Relaxed structures: Mg2CdZnO4

The amount of F in strained Mg2CdZnO4 was varied, by putting it in place of one O atom (next to 2 Cd, 2 Mg and 2 Zn) in cells of 32, 16 and 8 atoms. In each cell the atoms and the lattice normal to the strained plane relaxed.

Mg2CdZnO4 (Cmmm), under -2% of biaxial strain in the (110) plane, relaxed in PBEsol (VASP):
{"group": "Cmmm", "cell": {"a": 6.101, "b": 6.327, "c": 4.314}, "sites": [["Cd", "2b", 0, 0.5, 0], ["Mg", "4f", 0.25, 0.25, 0.5], ["O", "2c", 0, 0.5, 0.5], ["O", "2d", 0, 0, 0.5], ["O", "4e", 0.25, 0.25, 0], ["Zn", "2a", 0, 0, 0]]}

F substituting for O (next to 2 Cd, 2 Mg and 2 Zn) in Mg2CdZnO4 (Cmmm), under -2% of biaxial strain in the (110) plane, 6.25% F, relaxed in PBEsol (VASP):
{"group": "C2/m", "cell": {"a": 12.202, "b": 8.628, "c": 8.857, "beta": 133.51}, "sites": [["Cd", "4i", 0.2445, 0.5, 0.2457], ["Cd", "4i", 0.2488, 0.5, 0.7493], ["F", "2c", 0, 0, 0.5], ["Mg", "4e", 0.25, 0.25, 0], ["Mg", "4f", 0.25, 0.25, 0.5], ["Mg", "4g", 0, 0.2523, 0], ["Mg", "4h", 0, 0.2608, 0.5], ["O", "2a", 0, 0, 0], ["O", "2b", 0, 0.5, 0], ["O", "2d", 0, 0.5, 0.5], ["O", "4i", 0.2349, 0, 0.4863], ["O", "4i", 0.2382, 0, 0.9869], ["O", "8j", 0.0003, 0.2548, 0.751], ["O", "8j", 0.2438, 0.2489, 0.7434], ["Zn", "4i", 0.0006, 0, 0.7665], ["Zn", "4i", 0.0012, 0.5, 0.7517]]}

F substituting for O (next to 2 Cd, 2 Mg and 2 Zn) in Mg2CdZnO4 (Cmmm), under -2% of biaxial strain in the (110) plane, 12.5% F, relaxed in PBEsol (VASP):
16
Lattice="0 -6.1009 0.0066 4.3138 3.0539 -3.262 4.3138 3.047 3.2554" pbc="T T T"
Cd 4.302 -0.097 -3.246
F 4.302 1.604 -1.756
Mg 2.163 -1.53 -1.588
Mg 6.441 -1.53 -1.588
O 4.302 -1.462 -1.497
O 2.144 -3.021 0.027
O 2.115 0.043 0.024
O 6.49 0.043 0.024
Cd 4.302 2.978 0.025
O 6.46 3.08 0.02
Zn 4.302 -0.069 0.102
Mg 2.211 -1.527 1.621
O 4.302 -1.529 1.594
Mg 6.394 -1.527 1.621
O 4.302 1.511 1.7
Zn 4.302 -3.01 3.125

F substituting for O (next to 2 Cd, 2 Mg and 2 Zn) in Mg2CdZnO4 (Cmmm), under -2% of biaxial strain in the (110) plane, 25% F, relaxed in PBEsol (VASP):
8
Lattice="-4.3138 0 0 0 -2.794 3.2357 0 3.3049 3.6871" pbc="T T T"
Zn -4.291 -0.004 0.141
Mg -2.134 -1.324 1.795
F -4.291 -1.332 1.912
O -2.134 0.079 3.199
O -2.134 3.071 3.477
Cd -4.291 0.573 3.578
O -4.291 -1.354 4.721
Mg -2.134 -1.094 5.058
